RbNa2NiO3 (Pmmn)

The starting structure is that of RbNa2BO3 (Pmmn), with B replaced by Ni.

VASP relaxed the atoms and the lattice in PBE+U, with PBE PAW potentials (O, Na_pv, Ni_pv, Rb_sv), a 520 eV cutoff, Gaussian smearing of 0.05 eV, U = 6.2 eV on Ni d and 4×4×2 k-points along the computed cell's own vectors. r2SCAN was run once at that geometry, with no U, from the same starting spins. The spins are collinear and spin–orbit coupling is left out, so no moment has an orbital part. An atom's moment is the part within a sphere round it, so the atoms' moments needn't add up to the cell's. In a test, such moments on V to Ni lay typically 0.2 to 0.4 μB from measured ordered moments. In a test, a search of spin orders like the one below ended with antiparallel spins for three in four known antiferromagnets, and with parallel ones for seven in eight ferromagnets.

Computing times, on virtual CPUs of a shared Intel Xeon server
Method | k-points | Work | Runs | Total CPU time
PBE+U (VASP) | 4×4×2 | 1 cell of 28 atoms, relaxed | 18 | 9.2 h
r2SCAN (VASP) | 4×4×2 | 1 cell of 28 atoms, fixed geometry | 1 | 1.9 h
A total includes any relaxation, mostly from another method's geometry, and further runs for band edges, spin states, other properties or references, whose cells and meshes can differ.

The PBE+U formation energy is against the pure elements, each relaxed by the same method but with no U on Ni. It includes the fitted corrections of Wang et al. (2021) that the Materials Project uses: −0.687 eV for each O and −2.541 eV for each Ni. In a test on known compounds, such values lay typically 0.05 eV per atom from measured enthalpies, and over 0.18 in one case of ten. It doesn't show whether the crystal is stable against other compounds.

Property | Method and value
Net spin moment of the 28-atom cell | PBE+U gives 0.00 μB, r2SCAN gives 0.00 μB
Formation energy | PBE+U gives −1.350 eV/atom
Volume | PBE+U gives 17.13 Å³ per atom

In PBE+U the state given has antiparallel spins that cancel, and a gap at the computed k-points. Its spins started with sizes of 1 μB on Ni. The cell was doubled to hold this order. The crystal was first relaxed from a start with parallel spins, and two other patterns of signs were then tried at that geometry. The lower lay 2 meV per atom of Ni below the first state, so it was relaxed in its turn and is the one given. The first had parallel spins, with a net moment of 12.00 μB for this cell. So small a difference leaves the true order open. The relaxation kept the symmetry of the atoms and their starting spins. Any distortions of under 0.02 Å were then averaged out. r2SCAN reached another spin state than PBE+U did.

The crystal is orthorhombic (Pmmn). Its 28-atom cell in JSON:
{"lattice_angstrom": [[6.0506, 0.0, 0.0], [0.0, 6.4335, 0.0], [0.0, 0.0, 12.3183]], "species": ["O", "O", "O", "O", "O", "O", "O", "O", "O", "O", "O", "O", "Na", "Na", "Na", "Na", "Na", "Na", "Na", "Na", "Ni", "Ni", "Ni", "Ni", "Rb", "Rb", "Rb", "Rb"], "fractional": [[0.2626, 0.0, 0.318], [0.2374, 0.5, 0.182], [0.5, 0.0, 0.0457], [0.0, 0.5, 0.4543], [0.7626, 0.5, 0.182], [0.7374, 0.0, 0.318], [0.2626, 0.0, 0.818], [0.2374, 0.5, 0.682], [0.5, 0.0, 0.5457], [0.0, 0.5, 0.9543], [0.7626, 0.5, 0.682], [0.7374, 0.0, 0.818], [0.5, 0.7694, 0.1961], [0.5, 0.2306, 0.1961], [0.0, 0.7306, 0.3039], [0.0, 0.2694, 0.3039], [0.5, 0.7694, 0.6961], [0.5, 0.2306, 0.6961], [0.0, 0.7306, 0.8039], [0.0, 0.2694, 0.8039], [0.5, 0.0, 0.4043], [0.0, 0.5, 0.0957], [0.5, 0.0, 0.9043], [0.0, 0.5, 0.5957], [0.5, 0.5, 0.4642], [0.0, 0.0, 0.0358], [0.5, 0.5, 0.9642], [0.0, 0.0, 0.5358]]}

Spin moments in μB, in the same order of atoms:
PBE+U: 0.29 −0.29 −0.31 0.31 −0.29 0.29 −0.29 0.29 0.31 −0.31 0.29 −0.29 0.00 0.00 0.00 0.00 0.00 0.00 0.00 0.00 1.90 −1.90 −1.90 1.90 −0.01 0.01 0.01 −0.01
r2SCAN: 0.12 −0.12 −0.16 0.16 −0.12 0.12 −0.12 0.12 0.16 −0.16 0.12 −0.12 0.00 0.00 0.00 0.00 0.00 0.00 0.00 0.00 0.85 −0.85 −0.85 0.85 −0.01 0.01 0.01 −0.01